Relaxed structures: MoN

Shear strain was applied to MoN between [11-20] and [1-100]. The strain is the decrease of the right angle between them, in hundredths of a radian. Only the atoms relaxed in the strained cells.

MoN (P63/mmc), unstable to distortion according to a learned potential, relaxed in optB88-vdW (SIESTA):
{"group": "P6_3/mmc", "cell": {"a": 2.873, "c": 5.698}, "sites": [["Mo", "2a", 0, 0, 0], ["N", "2c", "1/3", "2/3", 0.25]]}

MoN (P63/mmc), +1.8% shear strain between [11-20] and [1-100], relaxed in r2SCAN (VASP):
{"group": "P2_1/m", "cell": {"a": 2.831, "b": 5.677, "c": 2.853, "beta": 119.22}, "sites": [["Mo", "2a", 0, 0, 0], ["N", "2e", 0.3333, 0.75, 0.6625]]}

MoN (P63/mmc), +1.8% shear strain between [11-20] and [1-100], relaxed in PBEsol (GPAW):
{"group": "P2_1/m", "cell": {"a": 2.808, "b": 5.63, "c": 2.83, "beta": 119.22}, "sites": [["Mo", "2a", 0, 0, 0], ["N", "2e", 0.3334, 0.75, 0.6626]]}

MoN (P63/mmc), +1.8% shear strain between [11-20] and [1-100], relaxed in LDA (VASP):
{"group": "P2_1/m", "cell": {"a": 2.796, "b": 5.607, "c": 2.818, "beta": 119.22}, "sites": [["Mo", "2a", 0, 0, 0], ["N", "2e", 0.3334, 0.75, 0.6626]]}

MoN (P63/mmc), +1.8% shear strain between [11-20] and [1-100], relaxed in optB88-vdW (SIESTA):
{"group": "P2_1/m", "cell": {"a": 2.85, "b": 5.699, "c": 2.873, "beta": 119.22}, "sites": [["Mo", "2a", 0, 0, 0], ["N", "2e", 0.3334, 0.75, 0.6626]]}

MoN (P63/mmc), +3.6% shear strain between [11-20] and [1-100], relaxed in r2SCAN (VASP):
{"group": "P2_1/m", "cell": {"a": 2.809, "b": 5.677, "c": 2.854, "beta": 118.44}, "sites": [["Mo", "2a", 0, 0, 0], ["N", "2e", 0.3333, 0.75, 0.6584]]}

MoN (P63/mmc), +3.6% shear strain between [11-20] and [1-100], relaxed in PBEsol (GPAW):
{"group": "P2_1/m", "cell": {"a": 2.786, "b": 5.63, "c": 2.83, "beta": 118.44}, "sites": [["Mo", "2a", 0, 0, 0], ["N", "2e", 0.3334, 0.75, 0.6585]]}

MoN (P63/mmc), +3.6% shear strain between [11-20] and [1-100], relaxed in LDA (VASP):
{"group": "P2_1/m", "cell": {"a": 2.774, "b": 5.607, "c": 2.818, "beta": 118.44}, "sites": [["Mo", "2a", 0, 0, 0], ["N", "2e", 0.3334, 0.75, 0.6584]]}

MoN (P63/mmc), +3.6% shear strain between [11-20] and [1-100], relaxed in optB88-vdW (SIESTA):
{"group": "P2_1/m", "cell": {"a": 2.828, "b": 5.699, "c": 2.873, "beta": 118.44}, "sites": [["Mo", "2a", 0, 0, 0], ["N", "2e", 0.3334, 0.75, 0.6585]]}

MoN (P63/mmc), +5.4% shear strain between [11-20] and [1-100], relaxed in r2SCAN (VASP):
{"group": "P2_1/m", "cell": {"a": 2.787, "b": 5.677, "c": 2.854, "beta": 117.66}, "sites": [["Mo", "2a", 0, 0, 0], ["N", "2e", 0.3333, 0.75, 0.6545]]}

MoN (P63/mmc), +5.4% shear strain between [11-20] and [1-100], relaxed in PBEsol (GPAW):
{"group": "P2_1/m", "cell": {"a": 2.764, "b": 5.63, "c": 2.831, "beta": 117.66}, "sites": [["Mo", "2a", 0, 0, 0], ["N", "2e", 0.3334, 0.75, 0.6546]]}

MoN (P63/mmc), +5.4% shear strain between [11-20] and [1-100], relaxed in LDA (VASP):
{"group": "P2_1/m", "cell": {"a": 2.752, "b": 5.607, "c": 2.819, "beta": 117.66}, "sites": [["Mo", "2a", 0, 0, 0], ["N", "2e", 0.3334, 0.75, 0.6544]]}

MoN (P63/mmc), +5.4% shear strain between [11-20] and [1-100], relaxed in optB88-vdW (SIESTA):
{"group": "P2_1/m", "cell": {"a": 2.806, "b": 5.699, "c": 2.874, "beta": 117.66}, "sites": [["Mo", "2a", 0, 0, 0], ["N", "2e", 0.3334, 0.75, 0.6546]]}
